TaCu (Pm-3m)

This crystal was derived from TiCu (R-3m; itself made from Ti by substitution) by replacing Ti by Nb, then replacing Nb by Ta, then relaxing it anew from a structure of space group P4/mmm.

How was it computed?
r2SCAN: meta-GGA DFT (VASP), gave the structure
PBE: plane-wave DFT (VASP), relaxed for itself
PET-OMat-S: machine-learned potential, relaxed for itself

Computing times, on virtual CPUs of a shared server
Method | k-points | One run
r2SCAN (VASP) | 12×12×13 | not given
r2SCAN (GPAW) | 12×12×13 | 44 s on 6 CPUs
PBE (VASP) | 12×12×13 | not given
MS2 (GPAW) | 12×12×13 | 2.9 min on 2 CPUs
PET-OMat-S | n/a | under 1 s on 1 CPU
One run is the wall time to compute the 2-atom cell from scratch, at fixed geometry with those k-points, plus any analysis of its bands, orbitals and charges, which differs between methods.

The cell relaxed into a higher symmetry, space group 221. A machine-learned potential finds that this structure, once disturbed, distorts and gains at least 69 meV per atom. The density of states is a broadened average over interpolated bands, and can be 20% or more from the value at the Fermi level itself. The orbitals' densities at the program's own Fermi level add up to more than the r2SCAN density of states. Two such values in three are over 10% too low, and some by half.

Where are the atoms?
The crystal is cubic (Pm-3m). Its primitive cell in JSON:
{"lattice_angstrom": [[3.0995, 0.0, 0.0], [0.0, 3.0995, 0.0], [0.0, 0.0, 3.0995]], "species": ["Ta", "Cu"], "fractional": [[0.5, 0.5, 0.5], [0.0, 0.0, 0.0]]}

What is known of its stability?
At 0 K, PBE finds no imaginary vibration at the zone centre, though PET-OMat-S finds it unstable, with imaginary vibration in a supercell of 16 atoms (down to 61i cm⁻¹). In r2SCAN another structure, of space group P4/nmm, lies 42 meV/atom lower.

What does the calculation predict?
Property | r2SCAN | PBE | PET-OMat-S
Formation energy (eV/atom) | 0.198 | 0.202 | 0.190
Volume per atom (Å³) | 14.89 | 15.20 | 15.11
Bulk modulus (GPa) | n/a | 187 | 185
Density of states at E_F (states/eV per atom) | 0.36 | 0.48 | n/a
Highest phonon at Γ (cm⁻¹) | n/a | 147 | 155

It has no band gap in r2SCAN, and the states at the Fermi level are mainly Ta d. The force field ADP disagrees on the bulk modulus, giving 369 GPa.